Relaxed structures: Ba2ZrTiO6

In Ba2ZrTiO6, one O atom in 24 (next to 2 Zr) was replaced by N, F or Cl. All runs used one cell of 40 atoms, in which the atoms and the lattice relaxed.

N substituting for O (next to 2 Zr) in Ba2ZrTiO6 (P4mm), 1 in 24, spin-polarized, relaxed in PBE (Quantum ESPRESSO):
{"group": "I4mm", "cell": {"a": 11.598, "c": 8.557}, "sites": [["Ba", "8d", 0, 0.2505, 0.9937], ["Ba", "8d", 0, 0.2505, 0.4933], ["N", "2a", 0, 0, 0.5023], ["O", "2a", 0, 0, 0.0026], ["O", "4b", 0, 0.5, 0.0029], ["O", "8c", 0.1293, 0.1293, 0.2541], ["O", "8c", 0.1294, 0.1294, 0.7576], ["O", "8c", 0.2495, 0.2495, 0.5187], ["O", "16e", 0.1288, 0.3712, 0.7558], ["Ti", "8c", 0.2499, 0.2499, 0.729], ["Zr", "2a", 0, 0, 0.2475], ["Zr", "2a", 0, 0, 0.7526], ["Zr", "4b", 0, 0.5, 0.2489]]}

F substituting for O (next to 2 Zr) in Ba2ZrTiO6 (P4mm), 1 in 24, spin-polarized, relaxed in PBE (Quantum ESPRESSO):
{"group": "I4mm", "cell": {"a": 11.626, "c": 8.487}, "sites": [["Ba", "8d", 0, 0.2532, 0.5043], ["Ba", "8d", 0, 0.2536, 0.0043], ["F", "2a", 0, 0, 0.4979], ["O", "2a", 0, 0, 0.998], ["O", "4b", 0, 0.5, 0.4975], ["O", "8c", 0.1271, 0.1271, 0.7404], ["O", "8c", 0.1272, 0.1272, 0.2522], ["O", "8c", 0.2476, 0.2476, 0.9837], ["O", "16e", 0.1286, 0.3714, 0.745], ["Ti", "8c", 0.2499, 0.2499, 0.7683], ["Zr", "2a", 0, 0, 0.237], ["Zr", "2a", 0, 0, 0.7598], ["Zr", "4b", 0, 0.5, 0.2494]]}

Cl substituting for O (next to 2 Zr) in Ba2ZrTiO6 (P4mm), 1 in 24, relaxed in PBE (Quantum ESPRESSO):
{"group": "I4mm", "cell": {"a": 11.574, "c": 8.939}, "sites": [["Ba", "8d", 0, 0.2557, 0.9882], ["Ba", "8d", 0, 0.2605, 0.4798], ["Cl", "2a", 0, 0, 0.5066], ["O", "2a", 0, 0, 0.0053], ["O", "4b", 0, 0.5, 0.0054], ["O", "8c", 0.1281, 0.1281, 0.2505], ["O", "8c", 0.1284, 0.1284, 0.7719], ["O", "8c", 0.2448, 0.2448, 0.526], ["O", "16e", 0.1279, 0.3719, 0.7575], ["Ti", "8c", 0.2486, 0.2486, 0.7266], ["Zr", "2a", 0, 0, 0.2259], ["Zr", "2a", 0, 0, 0.7826], ["Zr", "4b", 0, 0.5, 0.239]]}
